Relaxed structures: CoNi2Al2

The outermost plane of Ni on both faces of a (001) film of CoNi2Al2 was replaced by Cu, Ag or Pt. The film has 5 atoms in its cell. They relaxed, at the in-plane lattice that an earlier step gave it.

A (001) film of CoNi2Al2, about 7 Å thick (on the ordered crystal's own axes), relaxed in PBEsol (our DFT code):
5
Lattice="2.7973 0 0 0 2.7973 0 0 0 18.6798" pbc="T T F"
Ni 0 0 6.509
Al 1.399 1.399 7.877
Co 0 0 9.34
Al 1.399 1.399 10.803
Ni 0 0 12.171

A (001) film of CoNi2Al2, about 7 Å thick (on the ordered crystal's own axes), relaxed in BLYP (VASP):
5
Lattice="2.7973 0 0 0 2.7973 0 0 0 18.6798" pbc="T T F"
Ni 0 0 6.362
Al 1.399 1.399 7.808
Co 0 0 9.34
Al 1.399 1.399 10.872
Ni 0 0 12.318

A (001) film of CoNi2Al2, about 7 Å thick (on the ordered crystal's own axes), relaxed in r2SCAN (VASP):
5
Lattice="2.7973 0 0 0 2.7973 0 0 0 18.6798" pbc="T T F"
Ni 0 0 6.516
Al 1.399 1.399 7.883
Co 0 0 9.34
Al 1.399 1.399 10.797
Ni 0 0 12.164

A (001) film of CoNi2Al2, about 7 Å thick (on the ordered crystal's own axes), with Cu for the outermost Ni, spin-polarized, relaxed in PBEsol (our DFT code):
5
Lattice="2.7973 0 0 0 2.7973 0 0 0 18.6631" pbc="T T F"
Cu 0 0 6.327
Al 1.399 1.399 7.877
Co 0 0 9.332
Al 1.399 1.399 10.786
Cu 0 0 12.336

A (001) film of CoNi2Al2, about 7 Å thick (on the ordered crystal's own axes), with Cu for the outermost Ni, spin-polarized, relaxed in BLYP (VASP):
5
Lattice="2.7973 0 0 0 2.7973 0 0 0 18.6631" pbc="T T F"
Cu 0 0 6.147
Al 1.399 1.399 7.815
Co 0 0 9.332
Al 1.399 1.399 10.848
Cu 0 0 12.517

A (001) film of CoNi2Al2, about 7 Å thick (on the ordered crystal's own axes), with Cu for the outermost Ni, spin-polarized, relaxed in r2SCAN (VASP):
5
Lattice="2.7973 0 0 0 2.7973 0 0 0 18.6631" pbc="T T F"
Cu 0 0 6.332
Al 1.399 1.399 7.891
Co 0 0 9.332
Al 1.399 1.399 10.772
Cu 0 0 12.332

A (001) film of CoNi2Al2, about 7 Å thick (on the ordered crystal's own axes), with Ag for the outermost Ni, spin-polarized, relaxed in PBEsol (our DFT code):
5
Lattice="2.7973 0 0 0 2.7973 0 0 0 18.6631" pbc="T T F"
Ag 0 0 5.985
Al 1.399 1.399 7.893
Co 0 0 9.332
Al 1.399 1.399 10.771
Ag 0 0 12.678

A (001) film of CoNi2Al2, about 7 Å thick (on the ordered crystal's own axes), with Ag for the outermost Ni, spin-polarized, relaxed in BLYP (VASP):
5
Lattice="2.7973 0 0 0 2.7973 0 0 0 18.6631" pbc="T T F"
Ag 0 0 5.725
Al 1.399 1.399 7.837
Co 0 0 9.332
Al 1.399 1.399 10.826
Ag 0 0 12.938

A (001) film of CoNi2Al2, about 7 Å thick (on the ordered crystal's own axes), with Ag for the outermost Ni, spin-polarized, relaxed in r2SCAN (VASP):
5
Lattice="2.7973 0 0 0 2.7973 0 0 0 18.6631" pbc="T T F"
Ag 0 0 5.967
Al 1.399 1.399 7.907
Co 0 0 9.332
Al 1.399 1.399 10.756
Ag 0 0 12.696

A (001) film of CoNi2Al2, about 7 Å thick (on the ordered crystal's own axes), with Pt for the outermost Ni, relaxed in PBEsol (our DFT code):
5
Lattice="2.7973 0 0 0 2.7973 0 0 0 18.6631" pbc="T T F"
Pt 0 0 6.252
Al 1.399 1.399 7.852
Co 0 0 9.332
Al 1.399 1.399 10.811
Pt 0 0 12.411

A (001) film of CoNi2Al2, about 7 Å thick (on the ordered crystal's own axes), with Pt for the outermost Ni, relaxed in BLYP (VASP):
5
Lattice="2.7973 0 0 0 2.7973 0 0 0 18.6631" pbc="T T F"
Pt 0 0 6.086
Al 1.399 1.399 7.785
Co 0 0 9.332
Al 1.399 1.399 10.878
Pt 0 0 12.577

A (001) film of CoNi2Al2, about 7 Å thick (on the ordered crystal's own axes), with Pt for the outermost Ni, relaxed in r2SCAN (VASP):
5
Lattice="2.7973 0 0 0 2.7973 0 0 0 18.6631" pbc="T T F"
Pt 0 0 6.253
Al 1.399 1.399 7.857
Co 0 0 9.332
Al 1.399 1.399 10.806
Pt 0 0 12.41
